Relaxed structures: BaPbHfZrO6

A uniaxial stress strained BaPbHfZrO6 along [010]. Positive strain is tensile. Indices refer to the conventional cell of the ordered crystal (Pmmm). On the tetragonal axes of the simpler crystal in which Zr and Hf aren't told apart, [010] is of the type <100>. The atoms and the rest of the lattice relaxed, so that the only stress is the imposed one.

BaPbHfZrO6 (Pmmm), -2% uniaxial strain along [010], relaxed in r2SCAN:
{"group": "Pmmm", "cell": {"a": 4.184, "b": 5.776, "c": 5.941}, "sites": [["Ba", "1h", 0.5, 0.5, 0.5], ["Hf", "1c", 0, 0, 0.5], ["O", "1d", 0.5, 0, 0.5], ["O", "1f", 0.5, 0.5, 0], ["O", "4u", 0, 0.2493, 0.2512], ["Pb", "1b", 0.5, 0, 0], ["Zr", "1e", 0, 0.5, 0]]}

BaPbHfZrO6 (Pmmm), -2% uniaxial strain along [010], relaxed in PBEsol:
{"group": "Pmmm", "cell": {"a": 4.165, "b": 5.749, "c": 5.918}, "sites": [["Ba", "1h", 0.5, 0.5, 0.5], ["Hf", "1c", 0, 0, 0.5], ["O", "1d", 0.5, 0, 0.5], ["O", "1f", 0.5, 0.5, 0], ["O", "4u", 0, 0.2501, 0.2515], ["Pb", "1b", 0.5, 0, 0], ["Zr", "1e", 0, 0.5, 0]]}

BaPbHfZrO6 (Pmmm), -1% uniaxial strain along [010], relaxed in r2SCAN:
{"group": "Pmmm", "cell": {"a": 4.177, "b": 5.835, "c": 5.918}, "sites": [["Ba", "1h", 0.5, 0.5, 0.5], ["Hf", "1c", 0, 0, 0.5], ["O", "1d", 0.5, 0, 0.5], ["O", "1f", 0.5, 0.5, 0], ["O", "4u", 0, 0.2492, 0.2511], ["Pb", "1b", 0.5, 0, 0], ["Zr", "1e", 0, 0.5, 0]]}

BaPbHfZrO6 (Pmmm), -1% uniaxial strain along [010], relaxed in PBEsol:
{"group": "Pmmm", "cell": {"a": 4.158, "b": 5.808, "c": 5.893}, "sites": [["Ba", "1h", 0.5, 0.5, 0.5], ["Hf", "1c", 0, 0, 0.5], ["O", "1d", 0.5, 0, 0.5], ["O", "1f", 0.5, 0.5, 0], ["O", "4u", 0, 0.25, 0.2515], ["Pb", "1b", 0.5, 0, 0], ["Zr", "1e", 0, 0.5, 0]]}

BaPbHfZrO6 (Pmmm), +1% uniaxial strain along [010], relaxed in r2SCAN:
{"group": "Pmmm", "cell": {"a": 4.163, "b": 5.873, "c": 5.953}, "sites": [["Ba", "1h", 0.5, 0.5, 0.5], ["Hf", "1e", 0, 0.5, 0], ["O", "1d", 0.5, 0, 0.5], ["O", "1f", 0.5, 0.5, 0], ["O", "4u", 0, 0.251, 0.249], ["Pb", "1b", 0.5, 0, 0], ["Zr", "1c", 0, 0, 0.5]]}

BaPbHfZrO6 (Pmmm), +1% uniaxial strain along [010], relaxed in PBEsol:
{"group": "Pmmm", "cell": {"a": 4.145, "b": 5.845, "c": 5.925}, "sites": [["Ba", "1h", 0.5, 0.5, 0.5], ["Hf", "1e", 0, 0.5, 0], ["O", "1d", 0.5, 0, 0.5], ["O", "1f", 0.5, 0.5, 0], ["O", "4u", 0, 0.2514, 0.2498], ["Pb", "1b", 0.5, 0, 0], ["Zr", "1c", 0, 0, 0.5]]}

BaPbHfZrO6 (Pmmm), +2% uniaxial strain along [010], relaxed in r2SCAN:
{"group": "Pmmm", "cell": {"a": 4.156, "b": 5.853, "c": 6.012}, "sites": [["Ba", "1h", 0.5, 0.5, 0.5], ["Hf", "1e", 0, 0.5, 0], ["O", "1d", 0.5, 0, 0.5], ["O", "1f", 0.5, 0.5, 0], ["O", "4u", 0, 0.251, 0.2489], ["Pb", "1b", 0.5, 0, 0], ["Zr", "1c", 0, 0, 0.5]]}

BaPbHfZrO6 (Pmmm), +2% uniaxial strain along [010], relaxed in PBEsol:
{"group": "Pmmm", "cell": {"a": 4.138, "b": 5.823, "c": 5.984}, "sites": [["Ba", "1h", 0.5, 0.5, 0.5], ["Hf", "1e", 0, 0.5, 0], ["O", "1d", 0.5, 0, 0.5], ["O", "1f", 0.5, 0.5, 0], ["O", "4u", 0, 0.2514, 0.2498], ["Pb", "1b", 0.5, 0, 0], ["Zr", "1c", 0, 0, 0.5]]}

BaPbHfZrO6 (Pmmm), +2% uniaxial strain along [010], other dimensions held, relaxed in r2SCAN:
{"group": "Pmmm", "cell": {"a": 4.17, "b": 5.895, "c": 6.012}, "sites": [["Ba", "1h", 0.5, 0.5, 0.5], ["Hf", "1e", 0, 0.5, 0], ["O", "1d", 0.5, 0, 0.5], ["O", "1f", 0.5, 0.5, 0], ["O", "4u", 0, 0.2511, 0.249], ["Pb", "1b", 0.5, 0, 0], ["Zr", "1c", 0, 0, 0.5]]}

BaPbHfZrO6 (Pmmm), +2% uniaxial strain along [010], other dimensions held, relaxed in PBEsol:
{"group": "Pmmm", "cell": {"a": 4.151, "b": 5.869, "c": 5.984}, "sites": [["Ba", "1h", 0.5, 0.5, 0.5], ["Hf", "1e", 0, 0.5, 0], ["O", "1d", 0.5, 0, 0.5], ["O", "1f", 0.5, 0.5, 0], ["O", "4u", 0, 0.2515, 0.2498], ["Pb", "1b", 0.5, 0, 0], ["Zr", "1c", 0, 0, 0.5]]}
